Ti2CoIrGe2 (Pmc21)

Ti2CoIrGe2 was built from TiIrGe (Pnma) by replacing 50% of the Ir by Co in an ordered pattern.

r2SCAN: meta-GGA DFT (our DFT code), gave the structure
HSE06: hybrid DFT (our DFT code), relaxed for itself
PET-OMat-S: machine-learned potential, relaxed for itself

Computing times, on virtual CPUs of a shared AMD EPYC server
Method | k-points | One run
r2SCAN (our DFT code) | 5×8×4 | 2 min on 1 CPU
r2SCAN (VASP) | 5×8×4 | not given
MS0 (VASP) | 5×8×4 | not given
r2SCAN (our DFT code, second run) | 5×8×4 | 2.4 min on 4 CPUs
HSE06 (our DFT code) | 5×8×4 | 3 min on 6 CPUs
PET-OMat-S | n/a | under 1 s on 1 CPU
One run is the wall time to compute the 12-atom cell from scratch, at fixed geometry with those k-points, plus any analysis of its bands, orbitals and charges, which differs between methods.

The properties listed below are for a state with no moment on Co. HSE06 tends to make a metal's bands too wide and its moments too large, so a GGA is often nearer to measurement. The density of states is a broadened average over interpolated bands, and can be 20% or more from the value at the Fermi level itself.

The crystal is orthorhombic (Pmc21). Its primitive cell in extended XYZ format, in Å:
12
Lattice="6.2634 0 0 0 3.8356 0 0 0 7.1997" pbc="T T T"
Ti 3.262 0.959 5.012
Ti 2.956 2.877 2.217
Ti 6.088 2.877 1.383
Ti 0.13 0.959 5.787
Ge 4.748 0.959 2.848
Ge 1.506 2.877 4.539
Ge 4.637 2.877 6.261
Ge 1.616 0.959 0.752
Ir 4.061 0.959 0.468
Ir 0.929 0.959 3.132
Co 2.258 2.877 6.749
Co 5.39 2.877 4.051

Property | r2SCAN | HSE06 | PET-OMat-S
Formation energy (eV/atom) | −0.671 | −0.653 | −0.671
Volume per atom (Å³) | 14.41 | 14.28 | 14.69
Bulk modulus (GPa) | n/a | n/a | 171
Density of states within 0.4 eV of E_F (states/eV per atom) | 0.70 | 0.50 | n/a

It has no band gap in r2SCAN, and the states at the Fermi level are mainly Ti d and Co d. It has none in HSE06 either.

At 0 K, PET-OMat-S finds no imaginary vibration in a supercell of 48 atoms. Its r2SCAN energy of mixing from TiIrGe and TiCoGe in the Pnma structure is +4 meV/atom.